Relaxed structures: Si7Ge

One point defect at a time was put into Si7Ge: Ge vacancy; Si-on-Ge antisite; Ge-on-Si antisite (site 7 of 7). The perfect cell has 32 atoms. Its lattice was held, and the atoms relaxed.

A neutral Ge vacancy in Si7Ge (Cm), 32-atom cell, relaxed in r2SCAN (VASP):
31
Lattice="-7.6946 0.0041 0.0005 -3.8438 -6.6658 0.0005 -1.9262 3.3345 12.7199" pbc="T T T"
Si -5.755 -5.644 0.564
Si -7.765 -2.162 0.564
Ge -3.734 -2.156 0.575
Si -9.636 -5.563 2.452
Si -5.768 -5.533 2.909
Si -7.676 -2.229 2.909
Si -3.874 -2.237 2.94
Si -7.802 -4.504 3.528
Si -3.747 -4.499 3.58
Si -1.932 -1.116 3.629
Si -5.77 -0.995 3.58
Si -7.727 -4.461 5.888
Si -11.512 -4.416 5.955
Si -9.654 -1.127 5.989
Si -5.737 -1.096 5.955
Ge -7.688 -2.235 6.723
Si -5.767 1.117 6.739
Ge -1.936 1.126 6.723
Si -3.857 -2.227 6.838
Si -7.698 -2.229 9.112
Si -9.631 1.117 9.112
Si -5.762 1.12 9.093
Si -11.545 -2.219 9.267
Si -9.58 -1.084 9.934
Si -5.817 -1.083 9.918
Si -7.697 2.174 9.918
Si -3.847 2.226 9.915
Si -9.052 -0.78 12.2
Si -6.342 -0.784 12.176
Si -7.701 1.569 12.176
Si -3.808 2.248 12.269

A neutral Ge vacancy in Si7Ge (Cm), 32-atom cell, relaxed in PBE (GPAW):
31
Lattice="-7.7558 0.0052 -0.0034 -3.8734 -6.7193 -0.0034 -1.9356 3.3656 12.8168" pbc="T T T"
Si -5.798 -5.69 0.568
Si -7.826 -2.176 0.568
Ge -3.757 -2.169 0.585
Si -9.709 -5.605 2.443
Si -5.809 -5.574 2.933
Si -7.732 -2.244 2.933
Si -3.906 -2.255 2.978
Si -7.866 -4.541 3.545
Si -3.766 -4.539 3.605
Si -5.814 -0.992 3.605
Si -1.945 -1.123 3.653
Si -7.79 -4.497 5.92
Si -11.594 -4.445 5.992
Si -9.734 -1.137 6.025
Si -5.773 -1.098 5.996
Ge -7.746 -2.251 6.766
Si -5.809 1.129 6.788
Ge -1.949 1.136 6.77
Si -3.885 -2.243 6.888
Si -7.758 -2.243 9.183
Si -9.704 1.128 9.183
Si -5.804 1.132 9.159
Si -11.633 -2.233 9.331
Si -9.652 -1.09 10.009
Si -5.861 -1.088 9.986
Si -7.756 2.193 9.986
Si -3.874 2.247 9.987
Si -9.123 -0.784 12.294
Si -6.388 -0.786 12.261
Si -7.757 1.585 12.261
Si -3.823 2.276 12.357

A neutral Si-on-Ge antisite in Si7Ge (Cm), 32-atom cell, relaxed in r2SCAN (VASP):
32
Lattice="-7.6946 0.0041 0.0005 -3.8438 -6.6658 0.0005 -1.9262 3.3345 12.7199" pbc="T T T"
Si -9.618 -5.553 0.399
Si -5.766 -5.553 0.4
Si -7.692 -2.217 0.4
Ge -3.849 -2.222 0.406
Si -9.618 -5.553 2.772
Si -5.767 -5.552 2.778
Si -7.692 -2.218 2.778
Si -3.849 -2.222 2.81
Si -7.696 -4.443 3.567
Si -3.842 -4.447 3.581
Si -5.772 -1.104 3.581
Si -1.922 -1.11 3.572
Si -7.714 -4.454 5.936
Si -9.636 -1.117 5.938
Si -11.517 -4.43 5.953
Si -5.751 -1.093 5.952
Ge -7.695 -2.22 6.765
Si -3.845 -2.22 6.753
Si -5.77 1.115 6.764
Ge -1.927 1.111 6.765
Si -11.54 -2.216 9.132
Si -5.772 1.114 9.144
Si -7.696 -2.219 9.173
Si -9.621 1.115 9.173
Si -5.767 -1.11 9.938
Si -7.696 2.231 9.938
Si -9.622 -1.109 9.953
Si -3.849 2.224 9.95
Si -9.62 -1.108 12.327
Si -5.769 -1.133 12.309
Si -7.716 2.24 12.309
Si -3.829 2.236 12.319

A neutral Si-on-Ge antisite in Si7Ge (Cm), 32-atom cell, relaxed in PBE (GPAW):
32
Lattice="-7.7558 0.0052 -0.0034 -3.8734 -6.7193 -0.0034 -1.9356 3.3656 12.8168" pbc="T T T"
Si -9.695 -5.597 0.395
Si -5.81 -5.597 0.398
Si -7.752 -2.234 0.398
Ge -3.88 -2.24 0.406
Si -9.692 -5.596 2.785
Si -5.81 -5.595 2.794
Si -7.75 -2.234 2.794
Si -3.878 -2.239 2.836
Si -7.755 -4.478 3.584
Si -3.869 -4.482 3.605
Si -5.816 -1.11 3.605
Si -1.935 -1.117 3.594
Si -11.6 -4.46 5.99
Si -7.777 -4.49 5.97
Si -9.714 -1.125 5.973
Si -5.789 -1.096 5.994
Ge -7.754 -2.236 6.812
Si -3.872 -2.235 6.799
Si -5.812 1.127 6.814
Ge -1.94 1.122 6.815
Si -11.626 -2.229 9.193
Si -7.752 -2.234 9.246
Si -9.693 1.128 9.246
Si -5.812 1.127 9.213
Si -9.694 -1.114 10.027
Si -5.806 -1.116 10.009
Si -3.875 2.246 10.028
Si -7.752 2.254 10.009
Si -9.69 -1.112 12.418
Si -5.808 -1.143 12.397
Si -7.776 2.267 12.397
Si -3.849 2.261 12.413

A neutral Ge-on-Si antisite (site 7 of 7) in Si7Ge (Cm), 32-atom cell, relaxed in r2SCAN (VASP):
32
Lattice="-7.6946 0.0041 0.0005 -3.8438 -6.6658 0.0005 -1.9262 3.3345 12.7199" pbc="T T T"
Ge -9.617 -5.553 0.406
Si -5.766 -5.549 0.394
Si -7.688 -2.219 0.394
Ge -3.852 -2.224 0.404
Si -9.617 -5.553 2.81
Si -5.766 -5.547 2.77
Si -7.687 -2.22 2.77
Si -3.852 -2.224 2.804
Si -1.921 -1.109 3.532
Si -7.691 -4.441 3.572
Si -3.845 -4.444 3.589
Si -5.771 -1.108 3.589
Si -7.712 -4.453 5.938
Ge -9.639 -1.118 5.93
Si -11.521 -4.428 5.958
Si -5.751 -1.097 5.958
Ge -7.673 -2.235 6.778
Si -3.867 -2.232 6.769
Si -5.77 1.115 6.761
Ge -1.928 1.138 6.777
Si -11.544 -2.218 9.142
Si -5.77 1.115 9.139
Si -7.694 -2.223 9.176
Si -9.623 1.118 9.176
Si -9.62 -1.108 9.943
Si -5.77 -1.107 9.936
Si -7.694 2.227 9.936
Si -3.851 2.223 9.956
Si -9.599 -1.095 12.311
Si -5.789 -1.119 12.298
Si -7.715 2.216 12.298
Si -3.83 2.235 12.322

A neutral Ge-on-Si antisite (site 7 of 7) in Si7Ge (Cm), 32-atom cell, relaxed in PBE (GPAW):
32
Lattice="-7.7558 0.0052 -0.0034 -3.8734 -6.7193 -0.0034 -1.9356 3.3656 12.8168" pbc="T T T"
Ge -9.694 -5.597 0.402
Si -5.811 -5.592 0.391
Si -7.748 -2.236 0.391
Ge -3.884 -2.243 0.403
Si -9.692 -5.596 2.832
Si -5.809 -5.588 2.784
Si -7.744 -2.236 2.784
Si -3.882 -2.241 2.829
Si -1.933 -1.116 3.546
Si -7.75 -4.474 3.591
Si -3.874 -4.478 3.616
Si -5.815 -1.116 3.616
Si -11.604 -4.457 5.998
Si -7.774 -4.488 5.972
Ge -9.714 -1.125 5.965
Si -5.789 -1.101 6.001
Ge -7.729 -2.252 6.827
Si -3.897 -2.25 6.82
Si -5.811 1.128 6.81
Ge -1.942 1.152 6.83
Si -11.631 -2.232 9.206
Si -5.81 1.128 9.206
Si -7.75 -2.238 9.25
Si -9.695 1.132 9.25
Si -9.692 -1.113 10.015
Si -5.81 -1.112 10.005
Si -7.751 2.249 10.005
Si -3.877 2.244 10.034
Si -9.665 -1.097 12.399
Si -5.833 -1.127 12.382
Si -7.775 2.236 12.382
Si -3.85 2.26 12.417
